Relaxed structures: MgCdTe2

The amount of Se in MgCdTe2 was varied, by putting it in place of one Te atom (site 1 of 2) in cells of 64, 32 and 16 atoms. In each cell the atoms and the lattice relaxed.

Se substituting for Te (site 1 of 2) in MgCdTe2 (Pmc21), 3.12% Se, relaxed in HSE06:
64
Lattice="9.2003 -7.9449 7.5104 -9.2003 7.9457 7.5113 -9.2003 -7.9449 7.5104" pbc="T T T"
Te -2.295 -2.611 2.844
Te 2.296 -2.611 2.844
Mg 0 -1.321 3.793
Te -4.609 -1.3 6.542
Te -6.919 -5.342 6.569
Te -2.306 -5.318 6.601
Te 2.306 -5.318 6.601
Te 0 -1.261 6.596
Te -6.9 2.631 6.603
Mg -9.2 -6.629 7.528
Mg -4.61 -6.616 7.506
Mg 0 -6.616 7.498
Mg 4.61 -6.616 7.506
Cd -6.904 -2.662 7.508
Cd -2.303 -2.636 7.523
Cd 2.303 -2.636 7.523
Mg -9.2 1.331 7.512
Mg -4.601 1.323 7.506
Cd -6.912 5.32 7.508
Te -9.2 -6.657 10.319
Te -4.591 -6.642 10.311
Te 0 -6.643 10.298
Te 4.591 -6.642 10.311
Te -9.2 1.302 10.311
Te -4.569 1.293 10.304
Te -2.278 -10.605 10.36
Te 2.278 -10.605 10.36
Te -11.501 -2.644 10.356
Te -6.899 -2.644 10.356
Te -2.275 -2.579 10.362
Te 2.275 -2.579 10.362
Mg 0 -1.157 11.198
Mg -4.582 -9.283 11.253
Mg 0 -9.266 11.264
Mg 4.582 -9.283 11.253
Cd -11.496 -5.322 11.311
Cd -6.905 -5.322 11.311
Cd -2.288 -5.272 11.271
Cd 2.288 -5.272 11.271
Mg -9.2 -1.332 11.252
Mg -4.604 -1.332 11.26
Cd -11.52 2.648 11.268
Cd -6.881 2.648 11.268
Te 0 -1.274 14.013
Te -2.281 -13.287 14.079
Te -4.591 -9.245 14.052
Te 0 -9.239 14.062
Te -2.3 -5.314 14.113
Te -13.794 -1.296 14.061
Te -9.2 -1.295 14.051
Te -4.607 -1.296 14.061
Te -11.471 -5.345 14.157
Te -6.929 -5.345 14.157
Cd -2.296 -10.607 15.019
Mg -4.599 -6.621 15.016
Cd -11.496 -2.647 15.03
Cd -6.905 -2.647 15.03
Cd -2.288 -2.625 15.018
Mg -9.2 -6.623 15.212
Te -4.631 -6.652 17.814
Se -9.2 -6.648 17.823
Cd -11.404 -5.368 18.739
Cd -6.996 -5.368 18.739
Mg -4.596 -9.276 18.77

Se substituting for Te (site 1 of 2) in MgCdTe2 (Pmc21), 3.12% Se, relaxed in PBEsol:
64
Lattice="9.1302 -7.8815 7.4578 -9.1302 7.8809 7.4572 -9.1302 -7.8815 7.4578" pbc="T T T"
Te -2.277 -2.6 2.812
Te 2.277 -2.6 2.812
Mg 0 -1.318 3.774
Te -6.868 -5.291 6.51
Te -2.289 -5.263 6.542
Te 2.289 -5.263 6.542
Te -4.574 -1.302 6.504
Te -6.848 2.621 6.545
Te 0 -1.256 6.565
Mg 0 -6.559 7.444
Mg -9.13 -6.574 7.479
Mg -4.575 -6.557 7.456
Mg 4.575 -6.557 7.456
Cd -6.851 -2.646 7.454
Cd -2.286 -2.617 7.47
Cd 2.286 -2.617 7.47
Mg -9.13 1.324 7.462
Mg -4.567 1.316 7.451
Cd -6.86 5.276 7.453
Te -4.554 -6.577 10.25
Te 0 -6.579 10.233
Te 4.554 -6.577 10.25
Te -9.13 1.302 10.25
Te -4.534 1.29 10.239
Te -2.259 -10.533 10.275
Te 2.259 -10.533 10.275
Te -9.13 -6.598 10.258
Te -11.413 -2.639 10.27
Te -6.847 -2.639 10.27
Te -2.255 -2.569 10.28
Te 2.255 -2.569 10.28
Mg 0 -1.146 11.118
Mg -4.546 -9.214 11.173
Mg 0 -9.196 11.187
Mg 4.546 -9.214 11.173
Cd -11.408 -5.281 11.232
Cd -6.853 -5.281 11.232
Cd -2.269 -5.227 11.191
Cd 2.269 -5.227 11.191
Mg -13.689 -1.329 11.182
Mg -9.13 -1.329 11.17
Mg -4.571 -1.329 11.182
Cd -11.435 2.629 11.187
Cd -6.826 2.629 11.187
Te 0 -1.278 13.92
Te -2.263 -13.172 13.968
Te -4.556 -9.184 13.962
Te 0 -9.177 13.976
Te -11.382 -5.294 14.046
Te -6.878 -5.294 14.046
Te -2.282 -5.26 14.002
Te -13.688 -1.297 13.972
Te -9.13 -1.297 13.959
Te -4.572 -1.297 13.972
Cd -2.279 -10.528 14.912
Mg -4.563 -6.565 14.909
Cd -11.408 -2.63 14.922
Cd -6.853 -2.63 14.922
Cd -2.27 -2.606 14.911
Mg -9.13 -6.561 15.114
Se -9.13 -6.579 17.712
Te -4.596 -6.591 17.697
Cd -11.319 -5.324 18.607
Cd -6.941 -5.324 18.607

Se substituting for Te (site 1 of 2) in MgCdTe2 (Pmc21), 3.12% Se, relaxed in r2SCAN:
64
Lattice="9.1966 -7.9391 7.5139 -9.1966 7.94 7.5148 -9.1966 -7.9391 7.5139" pbc="T T T"
Te -2.294 -2.608 2.844
Te 2.294 -2.608 2.844
Mg 0 -1.322 3.798
Te -4.607 -1.299 6.543
Te -6.917 -5.339 6.569
Te -2.305 -5.315 6.602
Te 2.305 -5.315 6.602
Te 0 -1.259 6.599
Te -6.897 2.629 6.605
Mg -9.197 -6.622 7.533
Mg -4.608 -6.609 7.511
Mg 0 -6.61 7.503
Mg 4.608 -6.609 7.511
Cd -6.901 -2.662 7.512
Cd -2.303 -2.635 7.527
Cd 2.303 -2.635 7.527
Mg -9.197 1.332 7.517
Mg -4.6 1.324 7.51
Cd -6.911 5.317 7.512
Te -9.197 -6.653 10.323
Te -4.588 -6.637 10.315
Te 0 -6.638 10.302
Te 4.588 -6.637 10.315
Te -9.197 1.301 10.315
Te -4.567 1.291 10.308
Te -2.276 -10.599 10.363
Te 2.276 -10.599 10.363
Te -11.497 -2.643 10.36
Te -6.896 -2.643 10.36
Te -2.273 -2.575 10.366
Te 2.273 -2.575 10.366
Mg 0 -1.154 11.204
Mg -4.579 -9.278 11.259
Mg 0 -9.261 11.271
Mg 4.579 -9.278 11.259
Cd -11.491 -5.319 11.319
Cd -6.902 -5.319 11.319
Cd -2.286 -5.266 11.276
Cd 2.286 -5.266 11.276
Mg -13.79 -1.333 11.267
Mg -9.197 -1.334 11.258
Mg -4.603 -1.333 11.267
Cd -11.516 2.647 11.274
Cd -6.878 2.647 11.274
Te 0 -1.272 14.017
Te -2.28 -13.278 14.083
Te -4.589 -9.239 14.057
Te 0 -9.232 14.069
Te -2.299 -5.31 14.119
Te -13.788 -1.295 14.067
Te -9.197 -1.294 14.056
Te -4.605 -1.295 14.067
Te -11.466 -5.343 14.165
Te -6.928 -5.343 14.165
Cd -2.295 -10.601 15.026
Mg -4.597 -6.615 15.024
Cd -11.49 -2.646 15.037
Cd -6.903 -2.646 15.037
Cd -2.286 -2.623 15.026
Mg -9.197 -6.617 15.225
Se -9.197 -6.645 17.83
Te -4.629 -6.648 17.821
Cd -11.398 -5.365 18.747
Cd -6.995 -5.365 18.747

Se substituting for Te (site 1 of 2) in MgCdTe2 (Pmc21), 3.12% Se, relaxed in r2SCAN+D4:
64
Lattice="9.1584 -7.9049 7.4855 -9.1584 7.9056 7.4863 -9.1584 -7.9049 7.4855" pbc="T T T"
Te -2.285 -2.596 2.834
Te 2.285 -2.596 2.834
Mg 0 -1.316 3.785
Te -6.888 -5.317 6.544
Te -4.589 -1.293 6.516
Te -2.296 -5.292 6.578
Te 2.296 -5.292 6.578
Te 0 -1.251 6.573
Te -6.869 2.617 6.58
Mg -9.158 -6.594 7.505
Mg -4.59 -6.581 7.483
Mg 0 -6.581 7.475
Mg 4.59 -6.581 7.483
Cd -6.873 -2.651 7.485
Cd -2.293 -2.623 7.499
Cd 2.293 -2.623 7.499
Mg -9.158 1.327 7.489
Mg -4.581 1.318 7.482
Cd -6.882 5.294 7.485
Te -2.266 -10.553 10.325
Te 2.266 -10.553 10.325
Te -9.158 -6.625 10.282
Te -4.569 -6.608 10.275
Te 0 -6.61 10.261
Te 4.569 -6.608 10.275
Te -11.449 -2.632 10.321
Te -6.867 -2.632 10.321
Te -2.263 -2.562 10.328
Te 2.263 -2.562 10.327
Te -9.158 1.295 10.274
Te -4.548 1.285 10.267
Mg -4.56 -9.238 11.216
Mg 0 -9.221 11.229
Mg 4.56 -9.238 11.216
Cd -2.276 -5.242 11.234
Cd 2.276 -5.242 11.234
Mg -13.732 -1.328 11.225
Mg -9.158 -1.328 11.214
Mg -4.585 -1.328 11.225
Mg 0 -1.148 11.161
Cd -11.468 2.635 11.232
Cd -6.848 2.635 11.232
Cd -11.443 -5.297 11.278
Cd -6.873 -5.297 11.278
Te -2.271 -13.222 14.029
Te -4.57 -9.198 14.002
Te 0 -9.191 14.015
Te -13.731 -1.289 14.013
Te -9.158 -1.287 14
Te -4.586 -1.289 14.013
Te 0 -1.267 13.962
Te -11.417 -5.321 14.112
Te -6.9 -5.321 14.112
Te -2.29 -5.288 14.066
Cd -2.286 -10.556 14.97
Mg -4.577 -6.587 14.967
Cd -11.443 -2.634 14.981
Cd -6.874 -2.634 14.981
Cd -2.276 -2.611 14.97
Mg -9.158 -6.588 15.168
Se -9.158 -6.616 17.762
Te -4.61 -6.62 17.752
Cd -11.351 -5.343 18.677
Cd -6.966 -5.343 18.677

Se substituting for Te (site 1 of 2) in MgCdTe2 (Pmc21), 6.25% Se, relaxed in HSE06:
32
Lattice="0 7.926 -7.4911 0 -7.9281 -7.4932 -9.1799 -0.001 -7.4922" pbc="T T T"
Te -4.594 -1.3 -15.952
Te -6.91 2.6 -15.844
Cd -6.888 -2.655 -14.981
Mg -4.579 1.321 -14.994
Cd -6.899 5.302 -14.992
Te -4.586 -6.633 -12.194
Te -4.594 1.294 -12.193
Te 0 1.298 -12.182
Te -2.262 -2.651 -12.148
Te -6.903 -2.593 -12.141
Te -6.918 5.276 -12.147
Cd -2.206 -5.361 -11.288
Mg -4.571 -1.344 -11.257
Cd -6.973 2.566 -11.287
Mg -4.609 6.584 -11.256
Cd -6.89 -5.274 -11.194
Mg 0 -1.312 -11.205
Cd -2.29 2.653 -11.193
Te -4.586 -1.299 -8.46
Te 0 6.656 -8.505
Te -2.278 -5.326 -8.439
Te 0 -1.259 -8.405
Te -6.902 2.601 -8.437
Te -2.27 2.601 -8.351
Mg 0 -6.611 -7.48
Cd -2.292 -2.654 -7.489
Mg -4.6 1.322 -7.501
Cd -2.281 5.304 -7.5
Mg 0 1.321 -7.307
Se 0 1.287 -4.701
Te -2.277 -2.592 -4.649
Mg 0 -1.167 -3.824

Se substituting for Te (site 1 of 2) in MgCdTe2 (Pmc21), 6.25% Se, relaxed in PBEsol:
32
Lattice="0 7.864 -7.4398 0 -7.8632 -7.4389 -9.1088 0.0004 -7.4393" pbc="T T T"
Te -4.56 -1.297 -15.831
Te -6.857 2.593 -15.742
Cd -6.836 -2.635 -14.874
Mg -4.542 1.32 -14.888
Cd -6.845 5.263 -14.89
Te -4.552 -6.568 -12.097
Te -6.852 -2.584 -12.065
Te -2.241 -2.64 -12.076
Te -4.557 1.296 -12.098
Te 0 1.3 -12.085
Te -6.868 5.224 -12.077
Cd -2.191 -5.314 -11.209
Mg -4.533 -1.338 -11.179
Cd -6.918 2.55 -11.21
Mg -4.576 6.525 -11.179
Cd -6.836 -5.229 -11.112
Mg 0 -1.304 -11.118
Cd -2.273 2.635 -11.112
Te -2.259 -5.271 -8.392
Te -4.549 -1.298 -8.392
Te -6.85 2.593 -8.393
Te 0 6.593 -8.443
Te 0 -1.253 -8.33
Te -2.251 2.592 -8.303
Cd -2.263 5.263 -7.45
Mg 0 -6.554 -7.423
Cd -2.273 -2.636 -7.435
Mg -4.567 1.319 -7.448
Mg 0 1.322 -7.247
Se 0 1.293 -4.654
Te -2.257 -2.584 -4.625
Mg 0 -1.157 -3.8

Se substituting for Te (site 1 of 2) in MgCdTe2 (Pmc21), 6.25% Se, relaxed in r2SCAN:
32
Lattice="0 7.9199 -7.4942 0 -7.922 -7.4964 -9.1761 -0.001 -7.4953" pbc="T T T"
Te -4.593 -1.3 -15.96
Te -6.908 2.597 -15.849
Cd -6.886 -2.656 -14.987
Mg -4.577 1.322 -14.998
Cd -6.897 5.299 -14.998
Te -4.586 -6.628 -12.2
Te -2.26 -2.65 -12.155
Te -4.59 1.293 -12.199
Te 0 1.298 -12.188
Te -6.916 5.271 -12.154
Te -6.901 -2.59 -12.147
Cd -2.205 -5.358 -11.295
Mg -4.568 -1.345 -11.261
Cd -6.971 2.563 -11.294
Mg -4.608 6.576 -11.26
Cd -6.888 -5.268 -11.196
Mg 0 -1.313 -11.206
Cd -2.288 2.653 -11.195
Te -4.583 -1.299 -8.465
Te 0 6.653 -8.512
Te -2.277 -5.323 -8.446
Te 0 -1.257 -8.408
Te -6.899 2.598 -8.445
Te -2.268 2.598 -8.353
Mg 0 -6.604 -7.482
Cd -2.29 -2.655 -7.491
Mg -4.599 1.323 -7.503
Cd -2.279 5.3 -7.503
Mg 0 1.322 -7.305
Te -2.275 -2.589 -4.652
Se 0 1.284 -4.705
Mg 0 -1.164 -3.827

Se substituting for Te (site 1 of 2) in MgCdTe2 (Pmc21), 6.25% Se, relaxed in r2SCAN+D4:
32
Lattice="0 7.886 -7.466 0 -7.8879 -7.468 -9.138 -0.001 -7.467" pbc="T T T"
Te -4.574 -1.293 -15.902
Te -6.879 2.585 -15.787
Cd -6.857 -2.645 -14.929
Mg -4.557 1.317 -14.942
Cd -6.868 5.278 -14.941
Te -4.568 -6.6 -12.155
Te -4.57 1.287 -12.154
Te -6.872 -2.578 -12.101
Te -2.249 -2.638 -12.108
Te 0 1.292 -12.143
Te -6.889 5.249 -12.107
Cd -2.196 -5.337 -11.253
Cd -6.942 2.55 -11.252
Cd -6.859 -5.245 -11.151
Mg -4.548 -1.339 -11.219
Mg 0 -1.306 -11.163
Cd -2.279 2.642 -11.15
Mg -4.59 6.548 -11.218
Te 0 6.625 -8.483
Te -2.267 -5.301 -8.415
Te -4.564 -1.292 -8.435
Te 0 -1.249 -8.377
Te -6.871 2.586 -8.414
Te -2.259 2.586 -8.32
Mg 0 -6.575 -7.453
Cd -2.281 -2.644 -7.462
Mg -4.581 1.318 -7.475
Cd -2.27 5.279 -7.474
Mg 0 1.317 -7.276
Se 0 1.278 -4.688
Te -2.266 -2.577 -4.634
Mg 0 -1.159 -3.813

Se substituting for Te (site 1 of 2) in MgCdTe2 (Pmc21), 12.5% Se, relaxed in HSE06:
16
Lattice="4.5696 0.0012 7.4562 -4.5696 0.0012 7.4562 -4.5696 -7.8946 -0.0012" pbc="T T T"
Te -4.57 -6.619 2.774
Te -2.283 -2.615 2.825
Cd -2.224 -5.32 3.712
Mg 0 -1.324 3.755
Te -4.57 -1.272 6.426
Te -6.837 -5.314 6.559
Te -2.302 -5.314 6.559
Te 0 -1.25 6.551
Cd -2.302 -2.627 7.441
Cd 2.302 -2.627 7.441
Mg 0 -6.586 7.452
Mg -4.57 -6.567 7.639
Se -4.57 -6.593 10.248
Te -2.287 -2.614 10.281
Mg 0 -1.18 11.08
Cd -2.346 -5.319 11.168

Se substituting for Te (site 1 of 2) in MgCdTe2 (Pmc21), 12.5% Se, relaxed in PBEsol:
16
Lattice="4.5334 -0.0019 7.4045 -4.5334 -0.0019 7.4045 -4.5334 -7.8334 0.002" pbc="T T T"
Te -4.533 -6.567 2.764
Te -2.265 -2.611 2.795
Cd -2.211 -5.28 3.689
Mg 0 -1.325 3.738
Te -4.533 -1.278 6.381
Te -6.781 -5.265 6.503
Te -2.286 -5.265 6.503
Te 0 -1.244 6.523
Mg 0 -6.537 7.4
Cd -2.284 -2.611 7.39
Cd 2.284 -2.611 7.39
Mg -4.533 -6.505 7.6
Se -4.533 -6.526 10.198
Te -2.268 -2.613 10.199
Mg 0 -1.176 10.994
Cd -2.322 -5.282 11.094

Se substituting for Te (site 1 of 2) in MgCdTe2 (Pmc21), 12.5% Se, relaxed in r2SCAN:
16
Lattice="4.5673 0.0011 7.4581 -4.5673 0.0011 7.4581 -4.5673 -7.8892 -0.0012" pbc="T T T"
Te -4.567 -6.616 2.774
Te -2.281 -2.615 2.824
Cd -2.222 -5.317 3.713
Mg 0 -1.325 3.76
Te -4.567 -1.269 6.424
Te -6.833 -5.31 6.559
Te -2.302 -5.31 6.559
Te 0 -1.247 6.554
Cd -2.303 -2.625 7.443
Cd 2.303 -2.625 7.443
Mg 0 -6.579 7.455
Mg -4.567 -6.56 7.645
Se -4.567 -6.589 10.25
Te -2.286 -2.613 10.283
Mg 0 -1.179 11.081
Cd -2.346 -5.316 11.171

Se substituting for Te (site 1 of 2) in MgCdTe2 (Pmc21), 12.5% Se, relaxed in r2SCAN+D4:
16
Lattice="4.5479 0.0009 7.4304 -4.5479 0.0009 7.4304 -4.5479 -7.8561 -0.0009" pbc="T T T"
Te -4.548 -6.591 2.762
Te -2.271 -2.604 2.815
Cd -2.213 -5.296 3.7
Mg 0 -1.321 3.749
Te -4.548 -1.263 6.395
Te -6.803 -5.289 6.535
Te -2.293 -5.289 6.535
Te 0 -1.24 6.531
Mg 0 -6.552 7.426
Cd -2.294 -2.614 7.417
Cd 2.294 -2.614 7.417
Mg -4.548 -6.53 7.619
Se -4.548 -6.561 10.212
Te -2.277 -2.603 10.245
Mg 0 -1.174 11.036
Cd -2.335 -5.295 11.131
